Relaxed structures from a DFT study of Ni on Si's site in Si (Fd-3m)

They can include metastable forms and reference structures, such as a clean host or a free molecule. Learned potentials proposed many of the starting structures, and made any amorphous part.

A periodic cell (NiSi53, charge -2), relaxed in r2SCAN:
54
Lattice="8.1665 -8.1665 0 8.1665 0 8.1665 0 -8.1665 8.1665" pbc="T T T"
Si 7.692 -6.34 2.033
Si 4.761 -3.405 1.99
Si 1.84 -0.455 2.024
Si 8.864 -10.161 3.392
Si 6.156 -7.472 3.401
Si 3.413 -4.752 3.393
Si 4.765 -6.129 4.748
Si 2.033 -3.399 4.744
Si 7.486 -3.407 4.742
Si 4.759 -0.68 4.741
Si 7.471 -8.861 4.783
Si 10.227 -6.103 4.789
Si 8.907 -12.954 6.129
Si 11.581 -10.224 6.117
Si 8.85 -7.486 6.133
Si 3.385 -7.429 6.124
Si 6.108 -4.75 6.12
Si 6.115 -10.222 6.158
Si 7.507 -11.606 7.479
Si 10.219 -8.857 7.484
Si 4.732 -8.828 7.476
Si 7.478 -6.115 7.483
Si 12.967 -6.144 7.478
Si 4.763 -3.401 7.512
Si 10.189 -3.362 7.479
Si 7.545 -0.608 7.549
Si 1.982 -6.201 7.563
Ni 8.839 -15.651 8.737
Si 11.549 -12.956 8.787
Si 14.317 -10.18 8.783
Si 6.229 -13.035 8.868
Si 8.856 -10.228 8.854
Si 3.3 -10.099 8.866
Si 6.107 -7.478 8.854
Si 11.587 -7.492 8.855
Si 8.84 -4.745 8.853
Si 10.223 -11.605 10.204
Si 12.968 -8.857 10.202
Si 7.486 -8.848 10.196
Si 4.734 -6.109 10.207
Si 10.209 -6.122 10.199
Si 7.48 -3.36 10.201
Si 11.537 -15.657 11.568
Si 8.837 -12.969 11.563
Si 14.305 -12.93 11.559
Si 6.112 -10.222 11.552
Si 11.566 -10.201 11.559
Si 8.847 -7.487 11.575
Si 12.934 -11.568 12.922
Si 10.21 -8.847 12.945
Si 7.488 -6.122 12.945
Si 14.305 -15.708 14.281
Si 11.586 -12.912 14.329
Si 8.789 -10.19 14.286

A periodic cell (NiSi53, charge -2, atomic moments summing to 1.1 μB), relaxed in r2SCAN:
54
Lattice="8.1665 -8.1665 0 8.1665 0 8.1665 0 -8.1665 8.1665" pbc="T T T"
Si 7.59 -6.243 1.904
Si 1.926 -0.57 1.902
Si 4.764 -3.401 2.028
Si 8.882 -10.171 3.352
Si 6.158 -7.451 3.353
Si 3.409 -4.758 3.414
Si 7.488 -8.843 4.721
Si 10.206 -6.126 4.723
Si 4.774 -6.141 4.753
Si 2.025 -3.394 4.752
Si 7.502 -3.409 4.756
Si 4.758 -0.664 4.754
Si 6.135 -10.198 6.113
Si 11.575 -10.214 6.119
Si 8.848 -7.487 6.107
Si 6.118 -4.757 6.121
Si 8.898 -12.939 6.167
Si 3.397 -7.436 6.166
Si 7.489 -11.57 7.477
Si 4.764 -8.844 7.476
Si 10.209 -8.847 7.477
Si 7.487 -6.125 7.475
Si 12.931 -6.125 7.477
Si 4.764 -3.401 7.495
Si 10.208 -3.401 7.477
Si 2.028 -6.146 7.603
Si 7.509 -0.651 7.627
Ni 8.854 -15.642 8.72
Si 11.582 -12.919 8.829
Si 14.28 -10.22 8.834
Si 6.149 -12.954 8.854
Si 3.379 -10.183 8.854
Si 8.85 -10.21 8.856
Si 6.124 -7.482 8.855
Si 11.57 -7.487 8.855
Si 8.844 -4.762 8.853
Si 10.218 -11.575 10.211
Si 12.936 -8.854 10.211
Si 7.489 -8.844 10.215
Si 4.758 -6.116 10.212
Si 10.206 -6.125 10.216
Si 7.48 -3.397 10.212
Si 11.533 -15.685 11.519
Si 8.815 -12.967 11.517
Si 14.308 -12.947 11.589
Si 6.121 -10.213 11.58
Si 11.553 -10.191 11.589
Si 8.848 -7.485 11.599
Si 12.931 -11.569 12.923
Si 10.203 -8.837 12.982
Si 7.496 -6.13 12.982
Si 14.305 -15.696 14.337
Si 11.56 -12.939 14.28
Si 8.804 -10.192 14.339

A periodic cell (NiSi53), relaxed in r2SCAN:
54
Lattice="8.1665 -8.1665 0 8.1665 0 8.1665 0 -8.1665 8.1665" pbc="T T T"
Si 7.58 -6.241 1.894
Si 1.935 -0.576 1.894
Si 4.767 -3.399 2.038
Si 8.849 -10.178 3.335
Si 6.149 -7.484 3.338
Si 3.406 -4.76 3.394
Si 7.489 -8.843 4.724
Si 4.781 -6.123 4.74
Si 10.206 -6.128 4.727
Si 2.042 -3.39 4.742
Si 7.486 -3.409 4.75
Si 4.752 -0.681 4.747
Si 6.14 -10.194 6.108
Si 11.563 -10.204 6.112
Si 8.846 -7.486 6.1
Si 6.131 -4.768 6.113
Si 8.89 -12.935 6.174
Si 3.408 -7.438 6.169
Si 7.503 -11.549 7.476
Si 4.789 -8.83 7.474
Si 10.202 -8.842 7.471
Si 7.493 -6.128 7.471
Si 12.906 -6.135 7.478
Si 4.761 -3.405 7.456
Si 10.198 -3.422 7.48
Si 2.102 -6.081 7.654
Si 7.428 -0.722 7.693
Ni 8.85 -15.647 8.626
Si 6.144 -12.947 8.793
Si 3.389 -10.186 8.792
Si 11.634 -12.867 8.875
Si 14.218 -10.281 8.883
Si 8.855 -10.195 8.856
Si 6.14 -7.476 8.856
Si 11.554 -7.494 8.857
Si 8.84 -4.776 8.856
Si 10.226 -11.541 10.218
Si 12.897 -8.865 10.223
Si 7.499 -8.834 10.218
Si 4.794 -6.106 10.219
Si 10.198 -6.134 10.219
Si 7.469 -3.433 10.222
Si 11.542 -15.65 11.502
Si 8.85 -12.963 11.499
Si 14.311 -12.951 11.626
Si 6.127 -10.205 11.562
Si 11.546 -10.19 11.627
Si 8.848 -7.485 11.61
Si 12.931 -11.568 12.944
Si 10.196 -8.823 13.004
Si 7.505 -6.14 13.003
Si 14.297 -15.685 14.346
Si 11.555 -12.942 14.274
Si 8.818 -10.192 14.351

A periodic cell (NiSi53, atomic moments summing to 1.1 μB), relaxed in r2SCAN:
54
Lattice="8.1665 -8.1665 0 8.1665 0 8.1665 0 -8.1665 8.1665" pbc="T T T"
Si 7.563 -6.205 2.037
Si 4.763 -3.404 2.045
Si 1.97 -0.596 2.038
Si 8.839 -10.196 3.398
Si 6.132 -7.494 3.401
Si 3.398 -4.768 3.398
Si 7.482 -8.851 4.775
Si 4.759 -6.121 4.764
Si 10.217 -6.117 4.777
Si 2.046 -3.407 4.764
Si 7.479 -3.398 4.764
Si 4.767 -0.687 4.764
Si 8.85 -12.948 6.129
Si 6.12 -10.214 6.13
Si 11.573 -10.214 6.126
Si 3.387 -7.481 6.127
Si 8.848 -7.484 6.128
Si 6.119 -4.76 6.126
Si 7.497 -11.572 7.479
Si 4.764 -8.835 7.477
Si 10.211 -8.849 7.481
Si 1.987 -6.186 7.538
Si 7.485 -6.12 7.481
Si 12.933 -6.132 7.478
Si 4.764 -3.403 7.494
Si 10.2 -3.396 7.48
Si 7.534 -0.624 7.529
Ni 8.843 -15.657 8.834
Si 6.16 -12.966 8.825
Si 11.551 -12.95 8.818
Si 3.37 -10.17 8.825
Si 8.853 -10.212 8.847
Si 14.308 -10.189 8.818
Si 6.124 -7.48 8.848
Si 11.573 -7.49 8.847
Si 8.842 -4.757 8.847
Si 10.217 -11.579 10.196
Si 12.942 -8.85 10.197
Si 7.489 -8.845 10.197
Si 4.758 -6.115 10.196
Si 10.206 -6.125 10.195
Si 7.482 -3.387 10.195
Si 11.567 -15.638 11.567
Si 8.861 -12.938 11.565
Si 14.292 -12.923 11.556
Si 6.127 -10.205 11.562
Si 11.574 -10.21 11.557
Si 8.848 -7.485 11.562
Si 12.933 -11.567 12.921
Si 10.212 -8.846 12.918
Si 7.486 -6.121 12.918
Si 14.304 -15.652 14.287
Si 11.578 -12.919 14.297
Si 8.848 -10.192 14.289

A periodic cell (NiSi53, charge -4), relaxed in r2SCAN:
54
Lattice="8.1665 -8.1665 0 8.1665 0 8.1665 0 -8.1665 8.1665" pbc="T T T"
Si 1.846 -0.48 1.88
Si 7.531 -6.169 1.955
Si 4.707 -3.345 2.043
Si 8.915 -10.14 3.354
Si 6.157 -7.414 3.383
Si 3.406 -4.758 3.44
Si 7.493 -8.841 4.717
Si 10.207 -6.125 4.721
Si 4.765 -6.152 4.778
Si 2.004 -3.409 4.767
Si 7.509 -3.403 4.778
Si 4.768 -0.647 4.763
Si 6.15 -10.203 6.127
Si 11.576 -10.218 6.123
Si 8.842 -7.478 6.119
Si 6.097 -4.741 6.141
Si 8.911 -12.984 6.173
Si 3.385 -7.431 6.173
Si 7.483 -11.609 7.487
Si 4.746 -8.856 7.477
Si 10.208 -8.847 7.485
Si 7.474 -6.112 7.486
Si 12.969 -6.115 7.488
Si 4.749 -3.389 7.536
Si 10.215 -3.377 7.479
Si 1.934 -6.247 7.604
Si 7.599 -0.569 7.597
Ni 8.746 -15.551 8.816
Si 11.532 -12.983 8.792
Si 14.346 -10.168 8.79
Si 6.102 -12.905 8.926
Si 8.852 -10.233 8.86
Si 3.325 -10.129 8.901
Si 6.111 -7.488 8.859
Si 11.596 -7.489 8.857
Si 8.852 -4.75 8.858
Si 10.216 -11.618 10.212
Si 7.487 -8.856 10.213
Si 12.986 -8.847 10.207
Si 4.727 -6.126 10.216
Si 10.219 -6.125 10.213
Si 7.494 -3.359 10.211
Si 11.506 -15.715 11.523
Si 8.779 -12.957 11.554
Si 14.297 -12.928 11.564
Si 6.116 -10.209 11.603
Si 11.553 -10.183 11.557
Si 8.841 -7.479 11.593
Si 12.925 -11.556 12.921
Si 10.209 -8.845 12.968
Si 7.477 -6.115 12.96
Si 14.335 -15.712 14.336
Si 11.567 -12.945 14.294
Si 8.789 -10.187 14.335

A periodic cell (NiSi53, charge -3, atomic moments summing to 0.6 μB), relaxed in r2SCAN:
54
Lattice="8.1665 -8.1665 0 8.1665 0 8.1665 0 -8.1665 8.1665" pbc="T T T"
Si 7.658 -6.303 1.931
Si 4.773 -3.413 2.019
Si 1.917 -0.539 1.986
Si 8.9 -10.173 3.385
Si 6.181 -7.447 3.371
Si 3.419 -4.764 3.419
Si 7.491 -8.854 4.746
Si 4.772 -6.156 4.757
Si 10.222 -6.121 4.75
Si 2.026 -3.41 4.76
Si 7.515 -3.414 4.753
Si 4.77 -0.671 4.757
Si 8.906 -12.96 6.146
Si 6.132 -10.206 6.137
Si 11.584 -10.226 6.124
Si 8.849 -7.483 6.125
Si 6.106 -4.748 6.12
Si 3.378 -7.435 6.151
Si 7.494 -11.603 7.475
Si 10.216 -8.854 7.482
Si 4.738 -8.846 7.479
Si 7.479 -6.113 7.48
Si 12.962 -6.129 7.471
Si 4.763 -3.404 7.525
Si 10.21 -3.368 7.48
Si 1.95 -6.22 7.579
Si 7.566 -0.583 7.567
Ni 8.884 -15.697 8.781
Si 11.538 -12.971 8.792
Si 8.851 -10.228 8.849
Si 14.329 -10.17 8.789
Si 6.116 -7.489 8.85
Si 11.587 -7.485 8.848
Si 8.851 -4.747 8.849
Si 6.185 -12.993 8.886
Si 3.361 -10.16 8.894
Si 10.216 -11.606 10.203
Si 7.487 -8.855 10.206
Si 12.969 -8.846 10.201
Si 4.736 -6.127 10.204
Si 10.216 -6.12 10.206
Si 7.494 -3.361 10.2
Si 8.814 -12.987 11.535
Si 11.546 -15.696 11.558
Si 14.3 -12.928 11.551
Si 6.125 -10.226 11.581
Si 11.566 -10.199 11.556
Si 8.847 -7.483 11.579
Si 12.934 -11.564 12.921
Si 10.212 -8.847 12.948
Si 7.482 -6.117 12.944
Si 14.312 -15.706 14.303
Si 11.572 -12.925 14.304
Si 8.795 -10.183 14.312

A periodic cell (NiSi53, charge -1, atomic moments summing to 0.6 μB), relaxed in r2SCAN:
54
Lattice="8.1665 -8.1665 0 8.1665 0 8.1665 0 -8.1665 8.1665" pbc="T T T"
Si 7.631 -6.294 1.962
Si 4.764 -3.402 2.019
Si 1.885 -0.52 1.96
Si 8.853 -10.171 3.367
Si 6.152 -7.482 3.373
Si 3.408 -4.758 3.393
Si 4.777 -6.125 4.742
Si 2.039 -3.391 4.742
Si 7.489 -3.41 4.747
Si 4.755 -0.679 4.745
Si 7.479 -8.854 4.76
Si 10.216 -6.117 4.762
Si 8.896 -12.937 6.145
Si 6.126 -10.21 6.136
Si 11.57 -10.21 6.116
Si 8.847 -7.486 6.12
Si 3.403 -7.438 6.14
Si 6.123 -4.761 6.118
Si 7.506 -11.576 7.479
Si 4.763 -8.827 7.477
Si 10.209 -8.849 7.48
Si 7.486 -6.122 7.48
Si 12.931 -6.141 7.48
Si 4.764 -3.401 7.481
Si 10.192 -3.396 7.482
Si 2.059 -6.124 7.585
Si 7.477 -0.672 7.613
Ni 8.854 -15.642 8.674
Si 6.183 -12.991 8.825
Si 11.596 -12.907 8.832
Si 14.265 -10.232 8.839
Si 3.346 -10.145 8.825
Si 8.856 -10.211 8.857
Si 6.125 -7.476 8.857
Si 11.568 -7.495 8.857
Si 8.839 -4.761 8.857
Si 10.223 -11.573 10.211
Si 12.928 -8.862 10.215
Si 7.492 -8.842 10.206
Si 4.765 -6.108 10.213
Si 10.203 -6.128 10.208
Si 7.473 -3.399 10.214
Si 11.539 -15.653 11.536
Si 8.845 -12.968 11.532
Si 14.305 -12.94 11.595
Si 6.122 -10.213 11.559
Si 11.556 -10.199 11.595
Si 8.847 -7.486 11.589
Si 12.931 -11.569 12.937
Si 10.202 -8.835 12.97
Si 7.497 -6.132 12.971
Si 14.298 -15.691 14.313
Si 11.569 -12.927 14.303
Si 8.808 -10.193 14.319

A periodic cell (NiSi53, charge -1, atomic moments summing to 1.7 μB), relaxed in r2SCAN:
54
Lattice="8.1665 -8.1665 0 8.1665 0 8.1665 0 -8.1665 8.1665" pbc="T T T"
Si 7.522 -6.157 1.988
Si 4.764 -3.402 2.049
Si 2.009 -0.644 1.988
Si 8.866 -10.199 3.387
Si 6.135 -7.465 3.387
Si 3.4 -4.767 3.416
Si 7.491 -8.841 4.738
Si 10.209 -6.125 4.739
Si 4.755 -6.134 4.774
Si 2.033 -3.411 4.774
Si 7.491 -3.395 4.773
Si 4.771 -0.673 4.773
Si 8.855 -12.956 6.149
Si 6.129 -10.202 6.107
Si 11.575 -10.215 6.129
Si 3.376 -7.476 6.149
Si 8.849 -7.484 6.114
Si 6.117 -4.759 6.129
Si 7.484 -11.568 7.471
Si 4.764 -8.848 7.471
Si 10.209 -8.845 7.477
Si 7.487 -6.124 7.477
Si 12.933 -6.119 7.472
Si 4.762 -3.404 7.501
Si 10.214 -3.401 7.472
Si 1.95 -6.216 7.563
Si 7.57 -0.597 7.552
Si 11.538 -12.96 8.815
Si 6.129 -12.93 8.846
Si 3.402 -10.205 8.846
Si 8.847 -10.21 8.845
Si 14.32 -10.18 8.813
Si 6.122 -7.486 8.845
Si 11.574 -7.483 8.844
Si 8.849 -4.759 8.844
Ni 8.842 -15.658 8.902
Si 10.211 -11.58 10.194
Si 7.487 -8.846 10.203
Si 12.949 -8.844 10.193
Si 4.751 -6.122 10.194
Si 10.209 -6.123 10.202
Si 7.488 -3.386 10.193
Si 11.563 -15.668 11.554
Si 8.833 -12.935 11.554
Si 14.295 -12.928 11.55
Si 6.128 -10.204 11.58
Si 11.572 -10.203 11.55
Si 8.848 -7.484 11.574
Si 12.933 -11.566 12.908
Si 10.216 -8.85 12.926
Si 7.482 -6.117 12.926
Si 14.316 -15.658 14.31
Si 11.569 -12.93 14.275
Si 8.843 -10.185 14.31

A periodic cell (NiSi127, charge -2), relaxed in r2SCAN:
128
Lattice="10.8887 -10.8887 0 10.8887 0 10.8887 0 -10.8887 10.8887" pbc="T T T"
Si 10.41 -9.069 2.041
Si 7.539 -6.18 2.019
Si 4.711 -3.347 2.019
Si 1.843 -0.451 2.034
Si 11.576 -12.882 3.393
Si 8.876 -10.207 3.405
Si 6.139 -7.49 3.397
Si 3.397 -4.747 3.395
Si 4.767 -6.119 4.744
Si 10.22 -6.139 4.749
Si 2.03 -3.385 4.748
Si 7.482 -3.41 4.742
Si 10.192 -11.584 4.785
Si 7.496 -8.857 4.754
Si 12.951 -8.827 4.787
Si 4.755 -0.669 4.752
Si 11.58 -15.644 6.118
Si 14.292 -12.929 6.117
Si 6.133 -10.199 6.118
Si 11.571 -10.207 6.122
Si 3.407 -7.481 6.11
Si 8.847 -7.486 6.118
Si 6.124 -4.764 6.118
Si 8.842 -12.937 6.152
Si 10.21 -14.306 7.496
Si 7.474 -11.568 7.495
Si 12.931 -11.567 7.484
Si 4.767 -8.849 7.469
Si 10.212 -8.846 7.484
Si 15.669 -8.845 7.496
Si 2.038 -6.128 7.475
Si 7.488 -6.126 7.485
Si 12.933 -6.107 7.497
Si 4.761 -3.401 7.484
Si 10.211 -3.4 7.473
Si 7.482 -0.68 7.466
Si 14.294 -15.662 8.842
Si 17.019 -12.933 8.841
Si 3.388 -10.155 8.839
Si 6.118 -7.483 8.842
Si 8.845 -4.755 8.842
Si 11.628 -18.408 8.852
Si 8.861 -15.678 8.867
Si 6.107 -12.921 8.865
Si 11.575 -12.935 8.851
Si 8.844 -10.202 8.85
Si 14.298 -10.211 8.85
Si 11.567 -7.478 8.851
Si 10.237 -17.063 10.202
Si 7.486 -14.296 10.205
Si 12.932 -14.304 10.212
Si 10.208 -11.57 10.208
Si 15.664 -11.568 10.212
Si 4.725 -11.542 10.198
Si 18.418 -8.873 10.198
Si 7.477 -8.845 10.212
Si 12.934 -8.844 10.208
Si 4.766 -6.124 10.215
Si 10.21 -6.111 10.212
Si 15.657 -6.118 10.204
Si 7.485 -3.403 10.214
Si 12.904 -3.352 10.201
Si 2.004 -8.913 10.271
Si 10.249 -0.618 10.265
Ni 11.565 -21.094 11.455
Si 14.284 -18.389 11.517
Si 17.015 -15.652 11.543
Si 19.746 -12.914 11.514
Si 8.97 -18.502 11.582
Si 6.126 -15.651 11.575
Si 11.578 -15.682 11.572
Si 8.846 -12.934 11.573
Si 14.3 -12.938 11.569
Si 3.283 -12.801 11.581
Si 6.1 -10.2 11.572
Si 11.57 -10.207 11.571
Si 17.04 -10.214 11.572
Si 8.841 -7.477 11.569
Si 14.295 -7.48 11.572
Si 11.563 -4.732 11.571
Si 12.943 -17.052 12.925
Si 10.216 -14.305 12.919
Si 15.664 -14.302 12.928
Si 7.475 -11.563 12.919
Si 12.935 -11.573 12.927
Si 18.409 -11.579 12.925
Si 15.665 -8.851 12.919
Si 4.736 -8.832 12.928
Si 10.205 -8.842 12.927
Si 7.479 -6.11 12.928
Si 12.925 -6.109 12.919
Si 10.2 -3.359 12.923
Si 14.265 -21.093 14.293
Si 11.567 -18.416 14.285
Si 17.01 -18.377 14.284
Si 8.853 -15.669 14.282
Si 14.286 -15.663 14.282
Si 19.746 -15.637 14.281
Si 6.111 -12.925 14.283
Si 11.569 -12.937 14.287
Si 17.023 -12.923 14.283
Si 8.842 -10.209 14.287
Si 14.299 -10.206 14.287
Si 11.571 -7.478 14.286
Si 10.213 -11.566 15.645
Si 12.927 -8.85 15.645
Si 15.654 -17.013 15.654
Si 12.935 -14.296 15.651
Si 18.378 -14.288 15.653
Si 15.659 -11.57 15.652
Si 7.485 -8.843 15.652
Si 10.208 -6.117 15.651
Si 17.006 -21.103 17.005
Si 14.302 -18.364 17.042
Si 19.749 -18.382 17.02
Si 11.562 -15.659 17.006
Si 17.016 -15.65 17.017
Si 8.842 -12.936 16.996
Si 14.282 -12.919 17.02
Si 11.57 -10.208 17.019
Si 18.381 -17.017 18.376
Si 15.65 -14.285 18.376
Si 12.925 -11.561 18.394
Si 10.216 -8.853 18.395
Si 19.752 -21.151 19.725
Si 11.513 -12.9 19.735
Si 17.037 -18.382 19.754
Si 14.281 -15.625 19.756

A periodic cell (NiSi127), relaxed in r2SCAN:
128
Lattice="10.8887 -10.8887 0 10.8887 0 10.8887 0 -10.8887 10.8887" pbc="T T T"
Si 10.313 -8.98 1.906
Si 1.923 -0.561 1.904
Si 7.505 -6.145 2.036
Si 4.745 -3.382 2.036
Si 11.559 -12.887 3.335
Si 8.879 -10.219 3.341
Si 6.129 -7.487 3.396
Si 3.402 -4.758 3.396
Si 10.203 -11.573 4.745
Si 7.504 -8.857 4.73
Si 12.932 -8.846 4.746
Si 10.218 -6.148 4.726
Si 2.031 -3.382 4.728
Si 4.744 -0.67 4.728
Si 4.762 -6.126 4.76
Si 7.488 -3.401 4.759
Si 11.574 -15.646 6.121
Si 8.85 -12.928 6.122
Si 14.286 -12.925 6.095
Si 6.132 -10.204 6.12
Si 11.567 -10.21 6.105
Si 3.406 -7.483 6.133
Si 8.852 -7.491 6.095
Si 6.125 -4.763 6.112
Si 10.211 -14.29 7.482
Si 7.489 -11.567 7.481
Si 12.93 -11.57 7.468
Si 4.766 -8.842 7.496
Si 10.208 -8.846 7.468
Si 15.648 -8.85 7.482
Si 2.046 -6.129 7.501
Si 7.491 -6.131 7.464
Si 12.927 -6.127 7.483
Si 4.757 -3.398 7.464
Si 10.202 -3.393 7.507
Si 7.489 -0.686 7.502
Si 8.852 -15.649 8.848
Si 14.297 -15.643 8.844
Si 6.132 -12.927 8.847
Si 11.572 -12.925 8.84
Si 17.002 -12.938 8.844
Si 8.854 -10.206 8.84
Si 14.284 -10.212 8.841
Si 6.136 -7.48 8.844
Si 11.565 -7.492 8.841
Si 8.839 -4.773 8.844
Si 11.604 -18.397 8.909
Si 3.393 -10.173 8.901
Si 10.221 -17.007 10.207
Si 7.497 -14.283 10.212
Si 12.931 -14.286 10.204
Si 4.777 -11.557 10.205
Si 10.21 -11.568 10.205
Si 15.645 -11.571 10.204
Si 18.359 -8.857 10.207
Si 7.494 -8.846 10.204
Si 12.927 -8.849 10.205
Si 4.801 -6.088 10.197
Si 10.207 -6.129 10.204
Si 15.643 -6.132 10.213
Si 7.448 -3.44 10.198
Si 12.919 -3.412 10.209
Si 2.105 -8.803 10.375
Si 10.147 -0.724 10.401
Ni 11.571 -21.093 11.345
Si 8.885 -18.417 11.536
Si 3.365 -12.888 11.536
Si 14.373 -18.297 11.58
Si 6.125 -15.652 11.552
Si 17.013 -15.653 11.579
Si 11.577 -15.646 11.576
Si 19.65 -13.012 11.59
Si 8.855 -12.924 11.579
Si 14.287 -12.927 11.573
Si 6.135 -10.2 11.575
Si 11.569 -10.209 11.573
Si 17.002 -10.217 11.577
Si 8.852 -7.489 11.573
Si 14.283 -7.493 11.578
Si 11.56 -4.772 11.577
Si 12.949 -16.997 12.934
Si 10.215 -14.289 12.936
Si 15.646 -14.29 12.935
Si 7.491 -11.563 12.936
Si 12.928 -11.568 12.938
Si 18.348 -11.591 12.941
Si 15.647 -8.852 12.936
Si 4.786 -8.826 12.936
Si 10.21 -8.849 12.938
Si 7.489 -6.129 12.935
Si 12.925 -6.128 12.936
Si 10.188 -3.423 12.939
Si 14.25 -21.085 14.223
Si 11.58 -18.425 14.218
Si 17.03 -18.372 14.315
Si 8.848 -15.658 14.284
Si 19.732 -15.67 14.315
Si 14.291 -15.639 14.314
Si 6.121 -12.929 14.284
Si 11.569 -12.926 14.305
Si 16.991 -12.936 14.316
Si 8.852 -10.209 14.305
Si 14.286 -10.209 14.305
Si 11.569 -7.49 14.305
Si 15.654 -17.012 15.664
Si 12.929 -14.278 15.675
Si 18.371 -14.294 15.663
Si 10.212 -11.566 15.671
Si 15.638 -11.568 15.677
Si 7.5 -8.848 15.676
Si 12.928 -8.849 15.669
Si 10.209 -6.138 15.676
Si 17.007 -21.1 17.011
Si 14.286 -18.379 17.011
Si 11.566 -15.658 17.012
Si 17.013 -15.653 17.028
Si 8.844 -12.933 17.023
Si 11.57 -10.208 17.044
Si 19.753 -18.393 17.056
Si 14.273 -12.913 17.056
Si 18.377 -17.018 18.386
Si 15.649 -14.288 18.386
Si 12.915 -11.548 18.439
Si 10.227 -8.865 18.439
Si 17.005 -18.377 19.736
Si 14.287 -15.657 19.737
Si 19.753 -21.125 19.799
Si 11.541 -12.9 19.808

A periodic cell (NiSi127, charge -1, atomic moments summing to 0.6 μB), relaxed in r2SCAN:
128
Lattice="10.8887 -10.8887 0 10.8887 0 10.8887 0 -10.8887 10.8887" pbc="T T T"
Si 10.363 -9.03 1.969
Si 7.524 -6.163 2.023
Si 4.727 -3.363 2.022
Si 1.878 -0.506 1.969
Si 11.567 -12.886 3.365
Si 8.878 -10.214 3.372
Si 6.135 -7.488 3.392
Si 3.401 -4.751 3.391
Si 7.501 -8.858 4.738
Si 4.765 -6.121 4.748
Si 10.221 -6.144 4.734
Si 2.03 -3.383 4.735
Si 7.486 -3.404 4.747
Si 4.749 -0.669 4.737
Si 10.196 -11.581 4.766
Si 12.943 -8.835 4.767
Si 11.578 -15.644 6.116
Si 8.844 -12.934 6.138
Si 14.289 -12.926 6.103
Si 6.134 -10.2 6.115
Si 11.569 -10.208 6.112
Si 3.407 -7.482 6.117
Si 8.851 -7.489 6.103
Si 6.126 -4.763 6.111
Si 10.211 -14.299 7.487
Si 7.481 -11.566 7.486
Si 12.931 -11.569 7.474
Si 4.77 -8.844 7.477
Si 10.209 -8.846 7.474
Si 15.659 -8.847 7.487
Si 2.044 -6.126 7.481
Si 7.491 -6.128 7.47
Si 12.93 -6.116 7.488
Si 4.76 -3.398 7.47
Si 10.208 -3.397 7.485
Si 7.485 -0.682 7.48
Si 14.296 -15.649 8.84
Si 11.573 -12.929 8.844
Si 17.01 -12.934 8.839
Si 8.85 -10.204 8.844
Si 14.29 -10.211 8.843
Si 6.13 -7.482 8.839
Si 11.567 -7.486 8.844
Si 8.844 -4.766 8.84
Si 11.617 -18.394 8.873
Si 8.856 -15.663 8.855
Si 6.12 -12.925 8.854
Si 3.396 -10.162 8.864
Si 10.229 -17.033 10.203
Si 7.492 -14.289 10.206
Si 12.931 -14.293 10.206
Si 10.209 -11.569 10.205
Si 15.654 -11.569 10.205
Si 4.752 -11.549 10.2
Si 18.386 -8.865 10.201
Si 7.487 -8.846 10.206
Si 12.931 -8.846 10.205
Si 4.786 -6.104 10.201
Si 10.209 -6.121 10.206
Si 15.65 -6.125 10.207
Si 7.466 -3.421 10.201
Si 12.912 -3.384 10.204
Si 2.069 -8.84 10.305
Si 10.187 -0.68 10.324
Ni 11.575 -21.09 11.383
Si 14.333 -18.337 11.547
Si 8.931 -18.463 11.556
Si 6.126 -15.651 11.56
Si 11.579 -15.663 11.572
Si 17.015 -15.652 11.557
Si 19.695 -12.967 11.552
Si 8.85 -12.929 11.574
Si 14.293 -12.932 11.569
Si 3.32 -12.841 11.556
Si 6.118 -10.199 11.572
Si 11.57 -10.208 11.569
Si 17.02 -10.217 11.573
Si 8.847 -7.483 11.569
Si 14.29 -7.486 11.573
Si 11.561 -4.753 11.572
Si 12.947 -17.024 12.928
Si 10.215 -14.297 12.925
Si 15.655 -14.296 12.928
Si 7.484 -11.564 12.925
Si 12.931 -11.57 12.93
Si 18.376 -11.586 12.933
Si 15.657 -8.851 12.925
Si 4.761 -8.829 12.93
Si 10.209 -8.846 12.93
Si 7.484 -6.12 12.929
Si 12.926 -6.118 12.925
Si 10.194 -3.393 12.931
Si 11.574 -18.424 14.249
Si 14.256 -21.089 14.257
Si 17.021 -18.375 14.298
Si 8.851 -15.664 14.279
Si 19.739 -15.656 14.297
Si 14.289 -15.65 14.296
Si 6.116 -12.927 14.28
Si 11.569 -12.932 14.292
Si 17.005 -12.93 14.299
Si 8.847 -10.208 14.293
Si 14.293 -10.208 14.292
Si 11.57 -7.483 14.292
Si 15.654 -17.012 15.655
Si 12.932 -14.286 15.661
Si 18.374 -14.291 15.655
Si 10.213 -11.565 15.653
Si 15.647 -11.569 15.663
Si 7.494 -8.845 15.661
Si 12.928 -8.849 15.652
Si 10.209 -6.128 15.662
Si 17.006 -21.101 17.005
Si 14.296 -18.369 17.026
Si 19.751 -18.387 17.038
Si 11.565 -15.659 17.005
Si 17.014 -15.652 17.02
Si 8.844 -12.933 17.006
Si 14.277 -12.916 17.038
Si 11.57 -10.207 17.027
Si 18.379 -17.016 18.379
Si 15.65 -14.287 18.379
Si 12.92 -11.553 18.415
Si 10.223 -8.859 18.414
Si 17.02 -18.378 19.743
Si 14.285 -15.641 19.744
Si 19.749 -21.137 19.758
Si 11.528 -12.903 19.768
